Relaxed structures: Mg2CuAlSe4

In Mg2CuAlSe4, one Mg atom in 8 was replaced by Na or Zn. All runs used one cell of 32 atoms, in which the atoms and the lattice relaxed.

Na substituting for Mg in Mg2CuAlSe4 (I-42m), 1 in 8, relaxed in r2SCAN (VASP):
{"group": "I-4", "cell": {"a": 8.149, "c": 23.27}, "sites": [["Al", "8g", 0.2446, 0.7502, 0.3753], ["Cu", "8g", 0.2465, 0.2495, 0.3768], ["Mg", "2a", 0, 0, 0], ["Mg", "2b", 0, 0, 0.5], ["Mg", "2c", 0, 0.5, 0.25], ["Mg", "4e", 0, 0, 0.2511], ["Mg", "4f", 0, 0.5, 0.504], ["Na", "2d", 0, 0.5, 0.75], ["Se", "8g", 0.0026, 0.2379, 0.6779], ["Se", "8g", 0.0035, 0.7446, 0.4357], ["Se", "8g", 0.0044, 0.2505, 0.1827], ["Se", "8g", 0.0067, 0.7537, 0.932]]}

Na substituting for Mg in Mg2CuAlSe4 (I-42m), 1 in 8, relaxed in PBEsol (Quantum ESPRESSO):
{"group": "I-4", "cell": {"a": 8.074, "c": 23.437}, "sites": [["Al", "8g", 0.2435, 0.7499, 0.3753], ["Cu", "8g", 0.2469, 0.2506, 0.3769], ["Mg", "2a", 0, 0, 0], ["Mg", "2b", 0, 0, 0.5], ["Mg", "2c", 0, 0.5, 0.25], ["Mg", "4e", 0, 0, 0.2505], ["Mg", "4f", 0, 0.5, 0.5046], ["Na", "2d", 0, 0.5, 0.75], ["Se", "8g", 0.0001, 0.2561, 0.4355], ["Se", "8g", 0.0008, 0.763, 0.6773], ["Se", "8g", 0.0011, 0.2509, 0.1821], ["Se", "8g", 0.0038, 0.7544, 0.9312]]}

Zn substituting for Mg in Mg2CuAlSe4 (I-42m), 1 in 8, relaxed in r2SCAN (VASP):
{"group": "I-4", "cell": {"a": 8.133, "c": 22.864}, "sites": [["Al", "8g", 0.2464, 0.7479, 0.8741], ["Cu", "8g", 0.2478, 0.7496, 0.6257], ["Mg", "2a", 0, 0, 0], ["Mg", "2b", 0, 0, 0.5], ["Mg", "2c", 0, 0.5, 0.25], ["Mg", "4e", 0, 0, 0.2499], ["Mg", "4f", 0, 0.5, 0.0019], ["Se", "8g", 0.0032, 0.2571, 0.6853], ["Se", "8g", 0.0032, 0.7484, 0.9334], ["Se", "8g", 0.0045, 0.2497, 0.1828], ["Se", "8g", 0.006, 0.7525, 0.4315], ["Zn", "2d", 0, 0.5, 0.75]]}

Zn substituting for Mg in Mg2CuAlSe4 (I-42m), 1 in 8, relaxed in PBEsol (Quantum ESPRESSO):
{"group": "I-4", "cell": {"a": 8.085, "c": 22.875}, "sites": [["Al", "8g", 0.2459, 0.7475, 0.8739], ["Cu", "8g", 0.2473, 0.7495, 0.6258], ["Mg", "2a", 0, 0, 0], ["Mg", "2b", 0, 0, 0.5], ["Mg", "2c", 0, 0.5, 0.25], ["Mg", "4e", 0, 0, 0.25], ["Mg", "4f", 0, 0.5, 0.0023], ["Se", "8g", 0, 0.7479, 0.933], ["Se", "8g", 0.0002, 0.2583, 0.6852], ["Se", "8g", 0.0014, 0.2495, 0.1822], ["Se", "8g", 0.0032, 0.7531, 0.4306], ["Zn", "2d", 0, 0.5, 0.75]]}
